Crystal record: Na2CrV3O8 (P1)

The starting structure is that of Li2MnV3O8 (R3), with Mn replaced by Cr, and Li replaced by Na.

Method
VASP relaxed the atoms and the lattice in PBE+U, with PBE PAW potentials (O, Na_pv, V_pv, Cr_pv), a 520 eV cutoff, Gaussian smearing of 0.05 eV, U = 3.25 eV on V d, U = 3.7 eV on Cr d and 4×4×2 k-points along the computed cell's own vectors. r2SCAN was run once at that geometry, with no U, from the same starting spins. Its potential for Cr has the 3p shell in the core. The spins are collinear and spin–orbit coupling is left out, so no moment has an orbital part. An atom's moment is the part within a sphere round it, so the atoms' moments needn't add up to the cell's. In a test, such moments on V to Ni lay typically 0.2 to 0.4 μB from measured ordered moments. In a test, a search of spin orders like the one below ended with antiparallel spins for three in four known antiferromagnets, and with parallel ones for seven in eight ferromagnets.

Computing times, on virtual CPUs of a shared Intel Xeon server
Method | k-points | Work | Runs | Total CPU time
PBE+U (VASP) | 4×4×2 | 1 cell of 28 atoms, relaxed | 15 | 12 h
r2SCAN (VASP) | 4×4×2 | 1 cell of 28 atoms, fixed geometry | 1 | 2.2 h
A total includes any relaxation, mostly from another method's geometry, and further runs for band edges, spin states, other properties or references, whose cells and meshes can differ.

The PBE+U formation energy is against the pure elements, each relaxed by the same method but with no U on V or Cr. It includes the fitted corrections of Wang et al. (2021) that the Materials Project uses: −0.687 eV for each O, −1.700 eV for each V and −1.999 eV for each Cr. In a test on known compounds, such values lay typically 0.05 eV per atom from measured enthalpies, and over 0.18 in one case of ten. It doesn't show whether the crystal is stable against other compounds.

Results
Property | Method and value
Net spin moment of the 28-atom cell | PBE+U gives 0.00 μB, r2SCAN gives 0.00 μB
Formation energy | PBE+U gives −2.262 eV/atom
Volume | PBE+U gives 12.07 Å³ per atom

In PBE+U the state given has antiparallel spins that cancel, and a gap at the computed k-points. Its spins started with sizes of 3 μB on V and 4 μB on Cr. The cell was doubled to hold this order. The crystal was first relaxed from a start with parallel spins, and two other patterns of signs were then tried at that geometry. The lower lay 28 meV per atom of Cr or V below the first state, so it was relaxed in its turn and is the one given. The first had parallel spins, with a net moment of 14.00 μB for this cell. An order that wasn't tried may lie lower. The relaxation kept the symmetry of the atoms and their starting spins. Any distortions of under 0.02 Å were then averaged out. The crystal started in the space group R3 and ended in P1. That change may belong to this one state at 0 K, and need not be seen in a sample.

Structure
The crystal is triclinic (P1). Its 28-atom cell in fractional coordinates:
a, b, c = 5.988, 6.351, 10.515 Å; α, β, γ = 107.67°, 88.77°, 116.47°
O 0.5928 0.2027 0.8708
O 0.6422 0.8139 0.8657
O 0.3991 0.8139 0.6537
O 0.1959 0.8249 0.8872
O 0.324 0.19 0.6124
O 0.1067 0.202 0.8534
O 0.8594 0.2035 0.637
O 0.9051 0.7927 0.6282
O 0.0928 0.2027 0.3708
O 0.1422 0.8139 0.3657
O 0.8991 0.8139 0.1537
O 0.6959 0.8249 0.3872
O 0.824 0.19 0.1124
O 0.6067 0.202 0.3534
O 0.3594 0.2035 0.137
O 0.4051 0.7927 0.1282
Na 0.8137 0.6168 0.9343
Na 0.2518 0.5022 0.7497
Na 0.3137 0.6168 0.4343
Na 0.7518 0.5022 0.2497
V 0.7487 0.9987 0.7534
V 0.4903 0.9975 0.9976
V 0.2559 0.0027 0.748
V 0.2487 0.9987 0.2534
V 0.9903 0.9975 0.4976
V 0.7559 0.0027 0.248
Cr 0.668 0.3459 0.5598
Cr 0.168 0.3459 0.0598

Spin moments in μB, in the same order of atoms:
PBE+U: 0.00 −0.04 0.05 −0.05 −0.01 0.06 −0.05 −0.01 0.00 0.04 −0.05 0.05 0.01 −0.06 0.05 0.01 0.00 0.00 0.00 0.00 1.05 0.97 −1.05 −1.04 −0.97 1.05 3.65 −3.66
r2SCAN: 0.01 −0.04 0.06 −0.07 −0.02 0.08 −0.06 −0.01 −0.01 0.04 −0.06 0.07 0.02 −0.08 0.06 0.01 0.00 0.00 0.00 0.00 1.04 0.93 −1.08 −1.03 −0.93 1.09 3.50 −3.50